Y3Tl3S3TeSe2 (Cm)

Y3Tl3S3TeSe2 was built from LaTlSSe (R3m) by replacing 33.3% of the Se by Te in an ordered pattern, then replacing La by Y.

Method
We optimised the atoms and lattice with plane-wave r2SCAN in our DFT code, keeping the symmetry. For comparison we relaxed it with the hybrid HSE06 (VASP) and PBEsol (our DFT code).

Computing times, on virtual CPUs of a shared AMD EPYC server
Method | k-points | One run
r2SCAN (our DFT code) | 4×4×4 | 1.7 min on 1 CPU
PBEsol (our DFT code) | 4×4×4 | 68 s on 1 CPU
r2SCAN (our DFT code, second run) | 4×4×4 | 78 s on 1 CPU
r2SCAN0 (our DFT code) | 2×2×2 | 96 s on 1 CPU
HSE06 (VASP) | 2×2×2 | not given
One run is the wall time to compute the 12-atom cell from scratch, at fixed geometry with those k-points, plus any analysis of its bands, orbitals and charges, which differs between methods. Semilocal runs correct the energies, forces and stresses of r2SCAN0 (our DFT code) and HSE06 (VASP) for a coarse k-mesh, and a single run's time leaves them out.

Spin-orbit coupling is left out of the properties listed below, though the crystal holds Te and Tl. The formation energy's elemental references include the S8 molecule. The HSE06 k-mesh is coarse, which can put its gap about 0.05 eV off.

Structure
{"space_group": "Cm (No. 8)", "abc_angstrom": [7.165, 12.412, 8.098], "angles": [90, 107.25, 90], "sites": [["S", "4b", 0.3989, 0.1631, 0.6909], ["S", "2a", 0.8954, 0, 0.6905], ["Te", "2a", 0.4227, 0, 0.2653], ["Se", "4b", 0.4331, 0.3329, 0.3004], ["Y", "4b", 0.1758, 0.3292, 0.5139], ["Y", "2a", 0.1636, 0, 0.5133], ["Tl", "4b", 0.1549, 0.1776, 0.0008], ["Tl", "2a", 0.6845, 0, 0.9937]]}

Properties
Method | Band gap (eV) | Formation energy (eV/atom) | Volume per atom (Å³) | Mean static permittivity
r2SCAN | 1.61 | −1.621 | 28.66 | 22.9
HSE06 | 1.89 | −1.556 | 28.67 | n/a
PBEsol | 1.12 | −1.381 | 27.27 | 23.5

In r2SCAN the gap is indirect. r2SCAN0 typically makes a semiconductor's gap 0.7 eV too wide. The hybrid r2SCAN0 in our DFT code disagrees on the band gap, giving 2.71 eV.

Stability
At 0 K, r2SCAN finds no imaginary vibration at the zone centre.